Trigonal PdZn2F6 from first principles

The starting structure is a calculated one from the Alexandria database (agm005711468).

Method
Structure relaxed by r2SCAN in our DFT code. Relaxed separately: PBEsol (our DFT code) and the machine-learned potential SevenNet-l3i5.

Computing times, on virtual CPUs of a shared Intel Xeon server
Method | k-points | One run
r2SCAN (our DFT code) | 7×7×7 | 53 s on 1 CPU
r2SCAN (VASP) | 7×7×7 | not given
PBEsol (our DFT code) | 7×7×7 | 36 s on 1 CPU
r2SCAN+SOC (our DFT code) | 7×7×7 | 1.7 min on 1 CPU
SevenNet-l3i5 | n/a | under 1 s on 1 CPU
PBEsol+DMFT (w2dynamics) | 8×8×8 | not given
One run is the wall time to compute the 9-atom cell from scratch, at fixed geometry with those k-points, plus any analysis of its bands, orbitals and charges, which differs between methods. DMFT's k-points and times are for primitive cells, which can have fewer atoms, and one run covers its bands and all the iterations of its loop.

The density of states is a broadened average over interpolated bands, and can be 20% or more from the value at the Fermi level itself.

Structure
data_PdZn2F6
_symmetry_space_group_name_H-M 'P-31m'
_symmetry_Int_Tables_number 162
_cell_length_a 5.259
_cell_length_b 5.259
_cell_length_c 4.572
_cell_angle_alpha 90
_cell_angle_beta 90
_cell_angle_gamma 120
loop_
_atom_site_label
_atom_site_fract_x
_atom_site_fract_y
_atom_site_fract_z
F1 0 0.3465 0.2331
Zn1 0.3333 0.6667 0
Pd1 0 0 0.5

Properties
Property | Method and value
Formation energy (eV/atom) | r2SCAN gives −2.049, PBEsol gives −1.783, SevenNet-l3i5 gives −1.911
Volume per atom (Å³) | r2SCAN gives 12.17, PBEsol gives 12.16, SevenNet-l3i5 gives 12.94
Density of states at E_F (states/eV per atom) | r2SCAN gives 0.91, PBEsol gives 0.86
Highest phonon at Γ (cm⁻¹) | PBEsol gives 444, SevenNet-l3i5 gives 430

It has no band gap in r2SCAN, and the states at the Fermi level are mainly Pd d and F p. The hybrid HSE06 in our DFT code has no result, as its electronic state failed the program's own checks. The hybrid HISS in our DFT code has no result, as its electronic state failed the program's own checks. Dynamical mean-field theory (PBEsol+DMFT in w2dynamics; U = 5.2 eV and J = 0.7 eV on Pd d; a static U of 12 eV on F p) describes the paramagnet at 600 K. Such results depend on U and J. The paramagnet is an insulator, but the Monte Carlo doesn't settle the size of its gap. It has unscreened d moments of up to 1.9 μB.

Stability
At 0 K, PBEsol finds it unstable against strain.